Computed properties of Rh7In3 (C2/m)

The starting structure is a calculated one from the Open Quantum Materials Database.

Method
Our DFT code relaxed the cell in r2SCAN, with our DFT code's soft PAW datasets, plane waves to 500 eV, Gaussian smearing of 0.1 eV. That geometry also served for the hybrid HSE06 (our DFT code). A copy was also relaxed with PBEsol (our DFT code) and the machine-learned potential PET-OMat-S.

Computing times, on virtual CPUs of a shared AMD EPYC server
Method | k-points | One run
r2SCAN (our DFT code) | 8×8×6 | 2.4 min on 1 CPU
r2SCAN (VASP) | 8×8×6 | not given
PBEsol (our DFT code) | 8×8×6 | 90 s on 1 CPU
r2SCAN+D3(BJ)+SOC (our DFT code) | 8×8×6 | 1.7 min on 4 CPUs
rMS-RPBEl (VASP) | 8×8×6 | not given
HSE06 (our DFT code) | 8×8×6 | 86 s on 12 CPUs
PET-OMat-S | n/a | under 1 s on 1 CPU
One run is the wall time to compute the 10-atom cell from scratch, at fixed geometry with those k-points, plus any analysis of its bands, orbitals and charges, which differs between methods.

HSE06 tends to make a metal's bands too wide and its moments too large, so a GGA is often nearer to measurement. The density of states is a broadened average over interpolated bands, and can be 20% or more from the value at the Fermi level itself.

Structure
Monoclinic, C2/m (No. 12), with a = 14.208 Å, b = 4.051 Å, c = 5.544 Å, β = 104.9°
Rh 2a (0, 0, 0), 4i (0.2027, 0, 0.606), 4i (0.4005, 0, 0.200), 4i (0.5977, 0, 0.309)
In 2c (0, 0, 1/2), 4i (0.1937, 0, 0.112)

Stability
At 0 K, PBEsol finds no imaginary vibration at the zone centre.

Properties
Property | r2SCAN | HSE06 | PBEsol | PET-OMat-S
Formation energy (eV/atom) | −0.217 | n/a | −0.155 | −0.159
Volume per atom (Å³) | 15.42 | n/a | 15.17 | 15.86
Bulk modulus (GPa) | n/a | n/a | 208 | 173
Density of states at E_F (states/eV per atom) | 0.98 | 0.62 | 1.12 | n/a
Shear modulus (GPa) | n/a | n/a | 74 | 68
Debye temperature from elasticity (K) | n/a | n/a | 340 | 329
Highest phonon at Γ (cm⁻¹) | n/a | n/a | 229 | 216

It has no band gap in r2SCAN, and the states at the Fermi level are mainly Rh d. It has none in HSE06 either.